Relaxed structures: Zr2S

In Zr2S, a fraction x of the S atoms was replaced by Se. Every composition used one cell of 12 atoms with 4 of these sites, and the atoms and the lattice relaxed.

Zr2S (Cmcm), relaxed in HSE06:
{"group": "Cmcm", "cell": {"a": 3.425, "b": 5.938, "c": 11.876}, "sites": [["S", "4c", 0, 0.0002, 0.25], ["Zr", "8f", 0, 0.3329, 0.6029]]}

Zr2S (Cmcm), relaxed in HSEsol:
{"group": "Cmcm", "cell": {"a": 3.4, "b": 5.897, "c": 11.793}, "sites": [["S", "4c", 0, 0.0001, 0.75], ["Zr", "8f", 0, 0.3329, 0.1032]]}

Zr8SeS3 (Imm2), relaxed in HSEsol:
{"group": "Imm2", "cell": {"a": 3.415, "b": 23.781, "c": 5.927}, "sites": [["S", "2a", 0, 0, 0.002], ["S", "4d", 0, 0.2502, 0.9998], ["Se", "2b", 0, 0.5, 0.998], ["Zr", "4d", 0, 0.0766, 0.3273], ["Zr", "4d", 0, 0.1768, 0.6674], ["Zr", "4d", 0, 0.3222, 0.6662], ["Zr", "4d", 0, 0.4254, 0.3392]]}

Zr4SeS (C2/m), relaxed in HSEsol:
{"group": "C2/m", "cell": {"a": 24.682, "b": 3.432, "c": 5.961, "beta": 103.9}, "sites": [["S", "4i", 0.1252, 0, 0.1228], ["Se", "4i", 0.1248, 0.5, 0.6264], ["Zr", "4i", 0.0487, 0, 0.7219], ["Zr", "4i", 0.0517, 0.5, 0.2115], ["Zr", "4i", 0.1994, 0.5, 0.3604], ["Zr", "4i", 0.2004, 0, 0.872]]}

Zr8Se3S (Imm2), relaxed in HSEsol:
{"group": "Imm2", "cell": {"a": 3.446, "b": 24.162, "c": 5.987}, "sites": [["S", "2a", 0, 0, 0.9974], ["Se", "2b", 0, 0.5, 0.0016], ["Se", "4d", 0, 0.2502, 0.0006], ["Zr", "4d", 0, 0.0751, 0.6723], ["Zr", "4d", 0, 0.1724, 0.3329], ["Zr", "4d", 0, 0.3266, 0.3344], ["Zr", "4d", 0, 0.4269, 0.6603]]}

Zr2Se (Cmcm), relaxed in HSE06:
{"group": "Cmcm", "cell": {"a": 3.49, "b": 6.053, "c": 12.274}, "sites": [["Se", "4c", 0, 0.0004, 0.75], ["Zr", "8f", 0, 0.3336, 0.5968]]}

Zr2Se (Cmcm), relaxed in HSEsol:
{"group": "Cmcm", "cell": {"a": 3.46, "b": 6.006, "c": 12.192}, "sites": [["Se", "4c", 0, 0.0006, 0.25], ["Zr", "8f", 0, 0.3337, 0.0971]]}
